Relaxed structures: SnSSe

The S and Se atoms of SnSSe were arranged in different patterns on the sites that they share. All patterns used one cell of 12 atoms with 8 of these sites, and the atoms and the lattice relaxed.

SnSSe (Cm), Cm order with 50% unlike pairs, relaxed in PBE+D3(BJ) (VASP):
{"group": "Cm", "cell": {"a": 24.496, "b": 3.759, "c": 6.495, "beta": 105.16}, "sites": [["S", "2a", 0.1873, 0, 0.8519], ["S", "2a", 0.1873, 0.5, 0.3539], ["S", "2a", 0.3098, 0.5, 0.1407], ["S", "2a", 0.4375, 0.5, 0.6067], ["Se", "2a", 0.0673, 0, 0.4008], ["Se", "2a", 0.0674, 0.5, 0.9028], ["Se", "2a", 0.3173, 0, 0.6464], ["Se", "2a", 0.4303, 0, 0.101], ["Sn", "2a", 0.2485, 0, 0.2448], ["Sn", "2a", 0.2492, 0.5, 0.7486], ["Sn", "2a", 0.4988, 0.5, 0.9992], ["Sn", "2a", 0.4994, 0, 0.5032]]}

SnSSe (C2/m), relaxed in PBE+D3(BJ) (VASP):
{"group": "C2/m", "cell": {"a": 24.583, "b": 3.76, "c": 6.491, "beta": 105.14}, "sites": [["S", "4i", 0.0633, 0, 0.3923], ["S", "4i", 0.1863, 0.5, 0.3503], ["Se", "4i", 0.0568, 0.5, 0.8871], ["Se", "4i", 0.1928, 0, 0.8537], ["Sn", "4i", 0.1244, 0.5, 0.6167], ["Sn", "4i", 0.1252, 0, 0.1248]]}

SnSSe (Cm), relaxed in PBE+D3(BJ) (VASP):
{"group": "Cm", "cell": {"a": 6.5, "b": 3.757, "c": 5.905, "beta": 90.02}, "sites": [["S", "2a", 0.1667, 0.5, 0.7466], ["Se", "2a", 0.3333, 0, 0.2668], ["Sn", "2a", 0.5, 0.5, 0.9942]]}

SnSSe (Cm), Cm order with 42% unlike pairs, relaxed in PBE+D3(BJ) (VASP):
{"group": "Cm", "cell": {"a": 24.537, "b": 3.758, "c": 6.495, "beta": 105.3}, "sites": [["S", "2a", 0.1909, 0, 0.5241], ["S", "2a", 0.3134, 0, 0.981], ["S", "2a", 0.3134, 0.5, 0.4786], ["S", "2a", 0.4349, 0.5, 0.266], ["Se", "2a", 0.0646, 0, 0.7291], ["Se", "2a", 0.0656, 0.5, 0.2351], ["Se", "2a", 0.1836, 0.5, 0.0162], ["Se", "2a", 0.4286, 0, 0.7647], ["Sn", "2a", 0.2518, 0, 0.2531], ["Sn", "2a", 0.2522, 0.5, 0.7503], ["Sn", "2a", 0.4957, 0, 0.494], ["Sn", "2a", 0.4976, 0.5, 0]]}
